VCo5 (Cmmm)

VCo5 was modelled from VNi5 (Cmmm) by replacing Ni by Co.

The DFT code relaxed the cell in PBEsol, with the DFT code's soft PAW datasets, plane waves to 420 eV, Gaussian smearing of 0.1 eV. A copy was also relaxed with the machine-learned potential MACE-MPA-0.

Computing times, on virtual CPUs of a shared AMD EPYC server
Method | k-points | One run
PBEsol | 12×12×11 | 2.4 min on 1 CPU
r2SCAN | 12×12×11 | 71 s on 2 CPUs
MACE-MPA-0 | n/a | under 1 s on 1 CPU
One run is the wall time to compute the 6-atom cell from scratch, at fixed geometry with those k-points, plus any analysis of its bands, orbitals and charges, which differs between methods.

Bulk VCo5 was computed with parallel spins. At its relaxed geometry under PBEsol, one antiparallel start ends about 15 meV per magnetic atom higher, and no other order was tried.

{"space_group": "Cmmm (No. 65)", "abc_angstrom": [3.465, 10.471, 3.468], "angles": [90, 90, 90], "sites": [["V", "2a", 0, 0, 0], ["Co", "2c", 0, 0.5, 0.5], ["Co", "4i", 0, 0.3315, 0], ["Co", "4j", 0, 0.1694, 0.5]]}

At 0 K, PBEsol finds no imaginary vibration at the zone centre.

Property | Method and value
Formation energy (eV/atom) | MACE-MPA-0 gives −0.067
Volume per atom (Å³) | MACE-MPA-0 gives 10.97
Bulk modulus (GPa) | MACE-MPA-0 gives 215

The hybrid HISS in a DFT program has no result, as its electronic state failed the program's own checks. The hybrid HSE06 in a DFT program has no result, as its electronic state failed the program's own checks.